Relaxed structures: MgCdZn2O4

One point defect at a time was put into MgCdZn2O4: Cd-on-Mg antisite; O interstitial; Li interstitial. The perfect cell has 32 atoms. Its lattice was held, and the atoms relaxed.

MgCdZn2O4 (Pm), relaxed in r2SCAN (VASP):
{"group": "Pm", "cell": {"a": 5.349, "b": 3.315, "c": 5.821, "beta": 90.24}, "sites": [["Cd", "1b", 0.5014, 0.5, 0.8374], ["Mg", "1b", 0.9996, 0.5, 0.1763], ["O", "1a", 0.3616, 0, 0.637], ["O", "1a", 0.8752, 0, 0.3303], ["O", "1b", 0.3687, 0.5, 0.1903], ["O", "1b", 0.9161, 0.5, 0.8399], ["Zn", "1a", 0.5025, 0, 0.3308], ["Zn", "1a", 0.9962, 0, 0.658]]}

A neutral Cd-on-Mg antisite in MgCdZn2O4 (Pm), 32-atom cell, relaxed in r2SCAN (VASP):
32
Lattice="0 5.81 5.3367 0 -5.8324 5.3609 6.6308 -0.0112 5.3488" pbc="T T T"
Cd 1.658 0.956 2.742
O 1.658 -1.124 3.372
Mg 4.965 -1.041 5.349
Mg 1.658 -1.04 5.359
Zn 3.352 1.937 5.361
O 1.658 0.926 5.736
O 5 0.892 5.802
O 1.658 -4.726 5.902
O 3.319 -1.915 5.985
Zn 3.344 -1.948 7.961
Cd 4.976 0.928 8.009
Cd 1.658 0.999 7.951
Zn 6.61 -1.951 8.07
Zn 3.337 3.87 8.058
O 1.658 -1.097 8.504
O 4.955 -1.115 8.739
O 4.991 4.706 8.727
O 3.337 -3.702 8.778
O 6.624 -3.746 8.789
O 3.323 2.075 8.777
O 6.609 2.12 8.766
Zn 6.61 -3.828 10.737
Cd 1.658 -1.055 10.697
Mg 4.981 -1.052 10.698
Zn 6.594 1.926 10.71
Zn 3.336 1.993 10.725
O 4.946 0.881 11.15
O 6.627 -1.926 11.334
O 6.482 3.764 11.438
O 3.464 -2.057 11.45
Zn 6.602 -1.959 13.31
Cd 4.971 0.916 13.358

A neutral Cd-on-Mg antisite in MgCdZn2O4 (Pm), 32-atom cell, relaxed in PBEsol (VASP):
32
Lattice="0 5.7929 5.3361 0 -5.8168 5.362 6.6328 -0.0119 5.349" pbc="T T T"
Cd 1.658 0.951 2.732
O 1.658 -1.119 3.373
Mg 4.971 -1.037 5.349
Mg 1.658 -1.039 5.366
Zn 3.348 1.931 5.364
O 1.658 0.929 5.751
O 4.999 0.901 5.808
O 1.658 -4.715 5.902
O 3.324 -1.915 5.991
Zn 3.348 -1.948 7.963
Cd 4.976 0.927 8.006
Cd 1.658 0.993 7.957
Zn 6.617 -1.945 8.064
Zn 3.332 3.86 8.051
O 1.658 -1.1 8.504
O 4.96 -1.112 8.73
O 4.989 4.693 8.717
O 3.336 -3.702 8.781
O 6.626 -3.739 8.791
O 3.323 2.066 8.778
O 6.614 2.103 8.768
Zn 6.611 -3.82 10.74
Cd 1.658 -1.051 10.69
Mg 4.978 -1.049 10.698
Zn 6.602 1.919 10.713
Zn 3.339 1.985 10.727
O 4.95 0.889 11.157
O 6.625 -1.927 11.34
O 3.452 -2.05 11.449
O 6.497 3.755 11.436
Zn 6.601 -1.959 13.312
Cd 4.973 0.915 13.355

A neutral O interstitial in MgCdZn2O4 (Pm), 32-atom cell, relaxed in r2SCAN (VASP):
33
Lattice="0 5.81 5.3367 0 -5.8324 5.3609 6.6308 -0.0112 5.3488" pbc="T T T"
Zn 0.201 -2.085 2.546
Cd 1.579 0.863 2.652
O 1.725 -1.159 3.367
O 0.005 2.103 3.418
Zn 0.019 -3.884 5.345
Mg 1.606 -1.088 5.315
Mg 4.956 -1.102 5.347
Zn 3.264 1.936 5.333
O 4.957 0.871 5.7
O 1.635 0.859 5.786
O 3.276 -1.99 5.973
O 0.004 3.83 5.96
Zn 3.073 -2.1 7.895
Cd 4.956 1.125 7.851
Cd 1.703 0.852 8.002
Zn 3.339 3.853 7.986
O 3.257 -3.792 8.749
O 1.551 -1.171 8.716
O 0.026 2.031 8.736
O 4.955 4.659 8.726
O 3.277 2.092 8.768
O 4.184 -0.812 8.867
O 5.72 -0.813 8.867
Mg 1.674 -1.1 10.664
Mg 4.954 -1.044 10.729
Zn 3.313 1.888 10.698
Zn 6.599 1.885 10.697
O 1.647 0.848 11.135
O 4.956 0.899 11.225
O 3.309 -2.02 11.377
O 6.601 -2.019 11.375
Zn 6.569 -1.979 13.344
Cd 4.958 0.885 13.42

A neutral O interstitial in MgCdZn2O4 (Pm), 32-atom cell, relaxed in PBEsol (VASP):
33
Lattice="0 5.7929 5.3361 0 -5.8168 5.362 6.6328 -0.0119 5.349" pbc="T T T"
Zn 0.2 -2.08 2.542
Cd 1.577 0.868 2.646
O 1.724 -1.151 3.357
O 0.003 2.095 3.423
Mg 1.604 -1.09 5.314
Mg 4.957 -1.104 5.346
Zn 3.265 1.926 5.338
Zn 0.017 -3.879 5.351
O 4.957 0.873 5.707
O 1.635 0.86 5.791
O 3.276 -1.993 5.971
O 0.005 3.812 5.958
Cd 4.957 1.127 7.85
Zn 3.08 -2.092 7.89
Cd 1.705 0.856 7.995
Zn 3.34 3.842 7.981
O 1.557 -1.163 8.706
O 0.027 2.019 8.74
O 4.957 4.651 8.715
O 3.254 -3.786 8.753
O 3.278 2.083 8.772
O 4.19 -0.81 8.866
O 5.723 -0.81 8.866
Mg 1.677 -1.102 10.663
Mg 4.957 -1.047 10.739
Zn 3.313 1.874 10.703
Zn 6.601 1.874 10.703
O 1.646 0.848 11.14
O 4.957 0.9 11.232
O 3.31 -2.022 11.379
O 6.603 -2.022 11.379
Zn 6.574 -1.974 13.343
Cd 4.957 0.89 13.418

A neutral Li interstitial in MgCdZn2O4 (Pm), 32-atom cell, relaxed in r2SCAN (VASP):
33
Lattice="0 5.81 5.3367 0 -5.8324 5.3609 6.6308 -0.0112 5.3488" pbc="T T T"
Cd 1.674 0.889 2.684
O 1.65 -1.195 3.351
O 0.084 2.169 3.433
Mg 1.663 -1.03 5.312
Mg 4.968 -1.03 5.312
Zn 3.315 1.97 5.309
Zn 0.083 -3.876 5.37
O 1.638 0.92 5.694
O 4.993 0.92 5.694
O 3.315 -1.873 6.015
O 0.089 -1.969 6.071
Cd 1.503 1.049 7.864
Cd 5.128 1.049 7.864
Zn 3.315 -1.953 7.989
Zn 3.315 3.749 8.038
Zn 0.124 -1.873 8.07
Zn 6.506 -1.873 8.07
O 3.315 -3.715 8.721
O 4.981 4.615 8.687
O 6.547 -3.663 8.794
O 1.772 -0.983 8.834
O 4.859 -0.983 8.834
O 3.315 1.912 8.804
Li 3.315 0.11 9.47
Zn 6.548 1.934 10.706
Mg 1.583 -1.14 10.835
Mg 5.048 -1.14 10.835
Zn 3.315 2.068 10.821
O 1.73 0.852 11.134
O 4.901 0.852 11.134
O 3.315 -1.985 11.391
O 6.542 3.841 11.408
Cd 4.957 0.866 13.382

A neutral Li interstitial in MgCdZn2O4 (Pm), 32-atom cell, relaxed in PBEsol (VASP):
33
Lattice="0 5.7929 5.3361 0 -5.8168 5.362 6.6328 -0.0119 5.349" pbc="T T T"
Cd 1.673 0.893 2.671
O 1.649 -1.183 3.34
O 0.085 2.158 3.437
Mg 1.662 -1.023 5.31
Mg 4.97 -1.023 5.31
Zn 3.316 1.96 5.315
Zn 0.085 -3.87 5.377
O 1.638 0.927 5.71
O 4.995 0.927 5.71
O 3.316 -1.867 6.017
O 0.096 -1.974 6.076
Cd 1.502 1.046 7.871
Cd 5.131 1.046 7.871
Zn 3.316 -1.954 7.984
Zn 3.316 3.745 8.032
Zn 0.125 -1.868 8.067
Zn 6.508 -1.868 8.067
O 3.316 -3.715 8.727
O 4.984 4.61 8.676
O 6.548 -3.659 8.799
O 1.77 -0.985 8.829
O 4.863 -0.985 8.829
O 3.316 1.911 8.799
Li 3.316 0.104 9.468
Zn 6.548 1.923 10.713
Mg 1.579 -1.148 10.84
Mg 5.053 -1.148 10.84
Zn 3.316 2.066 10.817
O 1.733 0.852 11.132
O 4.9 0.852 11.132
O 3.316 -1.986 11.392
O 6.537 3.819 11.412
Cd 4.96 0.869 13.369
